Computed properties of CuRhPt2Al4 (P4mm)

This crystal was derived from RuRhPt2Al4 (P4mm; itself made from RuAl by substitution) by replacing Ru by Cu.

We optimised the atoms and lattice with plane-wave r2SCAN in our DFT code, keeping the symmetry. For comparison we relaxed it with the hybrid HSE06 (our DFT code), PBEsol (our DFT code) and the machine-learned potential PET-OMat-S.

Computing times, on virtual CPUs of a shared AMD EPYC server
Method | k-points | One run
r2SCAN (our DFT code) | 13×13×4 | 1.7 min on 1 CPU
r2SCAN (VASP) | 13×13×4 | not given
PBEsol (our DFT code) | 13×13×4 | 56 s on 1 CPU
r2SCAN+SOC (our DFT code) | 13×13×4 | 1.7 min on 2 CPUs
HSE06 (our DFT code) | 11×11×3 | 58 s on 6 CPUs
PET-OMat-S | n/a | under 1 s on 1 CPU
One run is the wall time to compute the 8-atom cell from scratch, at fixed geometry with those k-points, plus any analysis of its bands, orbitals and charges, which differs between methods.

HSE06 tends to make a metal's bands too wide and its moments too large, so a GGA is often nearer to measurement. The density of states is a broadened average over interpolated bands, and can be 20% or more from the value at the Fermi level itself.

The crystal is tetragonal (P4mm). Its primitive cell in POSCAR format:
CuRhPt2Al4
1.0
3.0722 0 0
0 3.0722 0
0 0 11.6817
Al Cu Rh Pt
4 1 1 2
Direct
0 0 0.9938
0 0 0.2497
0 0 0.5075
0 0 0.7503
0.5 0.5 0.871
0.5 0.5 0.629
0.5 0.5 0.1217
0.5 0.5 0.377

Formation energy (eV/atom): r2SCAN gives −0.844, HSE06 gives −0.942, PBEsol gives −0.797, PET-OMat-S gives −0.793
Volume per atom (Å³): r2SCAN gives 13.78, HSE06 gives 13.82, PBEsol gives 13.71, PET-OMat-S gives 14.12
Bulk modulus (GPa): PET-OMat-S gives 163
Density of states at E_F (states/eV per atom): r2SCAN gives 0.33, HSE06 gives 0.28, PBEsol gives 0.36
Highest phonon at Γ (cm⁻¹): PBEsol gives 377, PET-OMat-S gives 359

It has no band gap in r2SCAN. It has none in HSE06 either.

At 0 K, PBEsol finds an imaginary vibration in a supercell of 256 atoms, which may only come from too few k-points.